Relaxed structures: NiAl3

In NiAl3, every Ni atom was replaced by Co, Cu or Ag. Each began in the structure of NiAl3, and the atoms and the lattice relaxed within its symmetry.

NiAl3 (R-3m), relaxed in PBE (VASP):
{"group": "R-3m", "cell": {"a": 2.855, "c": 24.768}, "sites": [["Al", "3a", 0, 0, 0], ["Al", "6c", 0, 0, 0.2408], ["Ni", "3b", 0, 0, 0.5]]}

CoAl3 (R-3m), spin-polarized, relaxed in PBE (VASP):
{"group": "R-3m", "cell": {"a": 2.833, "c": 24.831}, "sites": [["Al", "3a", 0, 0, 0], ["Al", "6c", 0, 0, 0.24], ["Co", "3b", 0, 0, 0.5]]}

CuAl3 (R-3m), relaxed in PBE (VASP):
{"group": "R-3m", "cell": {"a": 2.834, "c": 26.199}, "sites": [["Al", "3a", 0, 0, 0], ["Al", "6c", 0, 0, 0.2444], ["Cu", "3b", 0, 0, 0.5]]}

AgAl3 (R-3m), relaxed in PBE (VASP):
{"group": "R-3m", "cell": {"a": 2.906, "c": 27.538}, "sites": [["Ag", "3b", 0, 0, 0.5], ["Al", "3a", 0, 0, 0], ["Al", "6c", 0, 0, 0.2499]]}

AgAl3 (R-3m), held on the lattice of NiAl3, relaxed in PBE (VASP):
{"group": "R-3m", "cell": {"a": 2.855, "c": 24.769}, "sites": [["Ag", "3b", 0, 0, 0.5], ["Al", "3a", 0, 0, 0], ["Al", "6c", 0, 0, 0.2506]]}
